Relaxed structures: TaPt4Se7Te3

In TaPt4Se7Te3, one Se atom in 21 (site 5 of 7) was replaced by P or Br. All runs used one cell of 45 atoms, in which the atoms and the lattice relaxed.

TaPt4Se7Te3 (P3m1), relaxed in r2SCAN+D3(BJ) (VASP):
{"group": "P3m1", "cell": {"a": 3.771, "c": 27.847}, "sites": [["Pt", "1a", 0, 0, 0.0073], ["Pt", "1a", 0, 0, 0.21], ["Pt", "1a", 0, 0, 0.4059], ["Pt", "1a", 0, 0, 0.5875], ["Se", "1b", "1/3", "2/3", 0.0531], ["Se", "1b", "1/3", "2/3", 0.2574], ["Se", "1b", "1/3", "2/3", 0.4533], ["Se", "1b", "1/3", "2/3", 0.6335], ["Se", "1c", "2/3", "1/3", 0.542], ["Se", "1c", "2/3", "1/3", 0.7358], ["Se", "1c", "2/3", "1/3", 0.9612], ["Ta", "1a", 0, 0, 0.7889], ["Te", "1b", "1/3", "2/3", 0.8531], ["Te", "1c", "2/3", "1/3", 0.1572], ["Te", "1c", "2/3", "1/3", 0.3538]]}

TaPt4Se7Te3 (P3m1), relaxed in rev-vdW-DF2 (VASP):
{"group": "P3m1", "cell": {"a": 3.809, "c": 26.905}, "sites": [["Pt", "1a", 0, 0, 0.4127], ["Pt", "1a", 0, 0, 0.596], ["Pt", "1a", 0, 0, 0.7921], ["Pt", "1a", 0, 0, 0.9906], ["Se", "1b", "1/3", "2/3", 0.365], ["Se", "1b", "1/3", "2/3", 0.5467], ["Se", "1b", "1/3", "2/3", 0.7428], ["Se", "1b", "1/3", "2/3", 0.9429], ["Se", "1c", "2/3", "1/3", 0.0385], ["Se", "1c", "2/3", "1/3", 0.264], ["Se", "1c", "2/3", "1/3", 0.4599], ["Ta", "1a", 0, 0, 0.209], ["Te", "1b", "1/3", "2/3", 0.1424], ["Te", "1c", "2/3", "1/3", 0.6504], ["Te", "1c", "2/3", "1/3", 0.8471]]}

TaPt4Se7Te3 (P3m1), relaxed in BEEF-vdW (VASP):
{"group": "P3m1", "cell": {"a": 3.817, "c": 29.846}, "sites": [["Pt", "1a", 0, 0, 0.4133], ["Pt", "1a", 0, 0, 0.5924], ["Pt", "1a", 0, 0, 0.7893], ["Pt", "1a", 0, 0, 0.9939], ["Se", "1b", "1/3", "2/3", 0.3694], ["Se", "1b", "1/3", "2/3", 0.5473], ["Se", "1b", "1/3", "2/3", 0.7441], ["Se", "1b", "1/3", "2/3", 0.9503], ["Se", "1c", "2/3", "1/3", 0.0377], ["Se", "1c", "2/3", "1/3", 0.2615], ["Se", "1c", "2/3", "1/3", 0.4566], ["Ta", "1a", 0, 0, 0.2116], ["Te", "1b", "1/3", "2/3", 0.1509], ["Te", "1c", "2/3", "1/3", 0.6423], ["Te", "1c", "2/3", "1/3", 0.8395]]}

P substituting for Se (site 5 of 7) in TaPt4Se7Te3 (P3m1), 1 in 21, relaxed in r2SCAN+D3(BJ) (VASP):
{"group": "P31m", "cell": {"a": 6.527, "c": 27.618}, "sites": [["P", "1a", 0, 0, 0.4544], ["Pt", "3c", 0, 0.6663, 0.5913], ["Pt", "3c", 0, 0.6667, 0.9925], ["Pt", "3c", 0, 0.6667, 0.7891], ["Pt", "3c", 0, 0.6725, 0.416], ["Se", "1a", 0, 0, 0.039], ["Se", "1a", 0, 0, 0.2666], ["Se", "2b", "1/3", "2/3", 0.039], ["Se", "2b", "1/3", "2/3", 0.2662], ["Se", "2b", "1/3", "2/3", 0.4609], ["Se", "3c", 0, 0.3269, 0.369], ["Se", "3c", 0, 0.3294, 0.5432], ["Se", "3c", 0, 0.3331, 0.7412], ["Se", "3c", 0, 0.3333, 0.9463], ["Ta", "3c", 0, 0.6698, 0.2129], ["Te", "1a", 0, 0, 0.6439], ["Te", "1a", 0, 0, 0.8422], ["Te", "2b", "1/3", "2/3", 0.6441], ["Te", "2b", "1/3", "2/3", 0.8423], ["Te", "3c", 0, 0.3344, 0.1481]]}

P substituting for Se (site 5 of 7) in TaPt4Se7Te3 (P3m1), 1 in 21, relaxed in rev-vdW-DF2 (VASP):
{"group": "P31m", "cell": {"a": 6.588, "c": 26.845}, "sites": [["P", "1a", 0, 0, 0.4555], ["Pt", "3c", 0, 0.6662, 0.5944], ["Pt", "3c", 0, 0.6667, 0.9905], ["Pt", "3c", 0, 0.6667, 0.7908], ["Pt", "3c", 0, 0.6726, 0.4156], ["Se", "1a", 0, 0, 0.0386], ["Se", "1a", 0, 0, 0.2663], ["Se", "2b", "1/3", "2/3", 0.0386], ["Se", "2b", "1/3", "2/3", 0.2654], ["Se", "2b", "1/3", "2/3", 0.4621], ["Se", "3c", 0, 0.3279, 0.3672], ["Se", "3c", 0, 0.3293, 0.5445], ["Se", "3c", 0, 0.3332, 0.7413], ["Se", "3c", 0, 0.3333, 0.9427], ["Ta", "3c", 0, 0.6712, 0.2104], ["Te", "1a", 0, 0, 0.6488], ["Te", "1a", 0, 0, 0.8459], ["Te", "2b", "1/3", "2/3", 0.649], ["Te", "2b", "1/3", "2/3", 0.846], ["Te", "3c", 0, 0.3349, 0.1435]]}

P substituting for Se (site 5 of 7) in TaPt4Se7Te3 (P3m1), 1 in 21, relaxed in BEEF-vdW (VASP):
{"group": "P31m", "cell": {"a": 6.603, "c": 29.735}, "sites": [["P", "1a", 0, 0, 0.4511], ["Pt", "3c", 0, 0.6663, 0.5873], ["Pt", "3c", 0, 0.6667, 0.9957], ["Pt", "3c", 0, 0.6667, 0.7893], ["Pt", "3c", 0, 0.6731, 0.4158], ["Se", "1a", 0, 0, 0.0397], ["Se", "1a", 0, 0, 0.2645], ["Se", "2b", "1/3", "2/3", 0.0397], ["Se", "2b", "1/3", "2/3", 0.2636], ["Se", "2b", "1/3", "2/3", 0.4587], ["Se", "3c", 0, 0.3257, 0.371], ["Se", "3c", 0, 0.3306, 0.5419], ["Se", "3c", 0, 0.3332, 0.7437], ["Se", "3c", 0, 0.3333, 0.9518], ["Ta", "3c", 0, 0.6708, 0.2138], ["Te", "1a", 0, 0, 0.6375], ["Te", "1a", 0, 0, 0.8395], ["Te", "2b", "1/3", "2/3", 0.6378], ["Te", "2b", "1/3", "2/3", 0.8395], ["Te", "3c", 0, 0.3347, 0.1528]]}

Br substituting for Se (site 5 of 7) in TaPt4Se7Te3 (P3m1), 1 in 21, relaxed in r2SCAN+D3(BJ) (VASP):
{"group": "P31m", "cell": {"a": 6.538, "c": 27.882}, "sites": [["Br", "1a", 0, 0, 0.4609], ["Pt", "3c", 0, 0.6612, 0.4081], ["Pt", "3c", 0, 0.6666, 0.7909], ["Pt", "3c", 0, 0.6667, 0.992], ["Pt", "3c", 0, 0.6667, 0.5992], ["Se", "1a", 0, 0, 0.038], ["Se", "1a", 0, 0, 0.264], ["Se", "2b", "1/3", "2/3", 0.0379], ["Se", "2b", "1/3", "2/3", 0.2613], ["Se", "2b", "1/3", "2/3", 0.454], ["Se", "3c", 0, 0.3323, 0.3628], ["Se", "3c", 0, 0.3332, 0.9463], ["Se", "3c", 0, 0.3332, 0.7437], ["Se", "3c", 0, 0.3353, 0.5515], ["Ta", "3c", 0, 0.674, 0.2092], ["Te", "1a", 0, 0, 0.6512], ["Te", "1a", 0, 0, 0.8438], ["Te", "2b", "1/3", "2/3", 0.6509], ["Te", "2b", "1/3", "2/3", 0.8436], ["Te", "3c", 0, 0.3355, 0.1452]]}

Br substituting for Se (site 5 of 7) in TaPt4Se7Te3 (P3m1), 1 in 21, relaxed in rev-vdW-DF2 (VASP):
{"group": "P31m", "cell": {"a": 6.603, "c": 27.054}, "sites": [["Br", "1a", 0, 0, 0.4625], ["Pt", "3c", 0, 0.6616, 0.409], ["Pt", "3c", 0, 0.6666, 0.7932], ["Pt", "3c", 0, 0.6667, 0.5989], ["Pt", "3c", 0, 0.6668, 0.9905], ["Se", "1a", 0, 0, 0.0382], ["Se", "1a", 0, 0, 0.2646], ["Se", "2b", "1/3", "2/3", 0.0381], ["Se", "2b", "1/3", "2/3", 0.2615], ["Se", "2b", "1/3", "2/3", 0.4566], ["Se", "3c", 0, 0.3331, 0.3621], ["Se", "3c", 0, 0.3332, 0.7443], ["Se", "3c", 0, 0.3332, 0.9432], ["Se", "3c", 0, 0.336, 0.5498], ["Ta", "3c", 0, 0.6738, 0.2077], ["Te", "1a", 0, 0, 0.6529], ["Te", "1a", 0, 0, 0.8479], ["Te", "2b", "1/3", "2/3", 0.6527], ["Te", "2b", "1/3", "2/3", 0.8477], ["Te", "3c", 0, 0.3354, 0.1416]]}

Br substituting for Se (site 5 of 7) in TaPt4Se7Te3 (P3m1), 1 in 21, relaxed in BEEF-vdW (VASP):
{"group": "P31m", "cell": {"a": 6.613, "c": 30.14}, "sites": [["Br", "1a", 0, 0, 0.4583], ["Pt", "3c", 0, 0.6612, 0.4052], ["Pt", "3c", 0, 0.6666, 0.7915], ["Pt", "3c", 0, 0.6667, 0.9934], ["Pt", "3c", 0, 0.6667, 0.6001], ["Se", "1a", 0, 0, 0.0368], ["Se", "1a", 0, 0, 0.2608], ["Se", "2b", "1/3", "2/3", 0.0367], ["Se", "2b", "1/3", "2/3", 0.2574], ["Se", "2b", "1/3", "2/3", 0.4482], ["Se", "3c", 0, 0.3297, 0.3625], ["Se", "3c", 0, 0.3333, 0.9502], ["Se", "3c", 0, 0.3334, 0.7469], ["Se", "3c", 0, 0.3346, 0.555], ["Ta", "3c", 0, 0.6771, 0.2091], ["Te", "1a", 0, 0, 0.6492], ["Te", "1a", 0, 0, 0.8413], ["Te", "2b", "1/3", "2/3", 0.6489], ["Te", "2b", "1/3", "2/3", 0.8412], ["Te", "3c", 0, 0.3365, 0.1491]]}
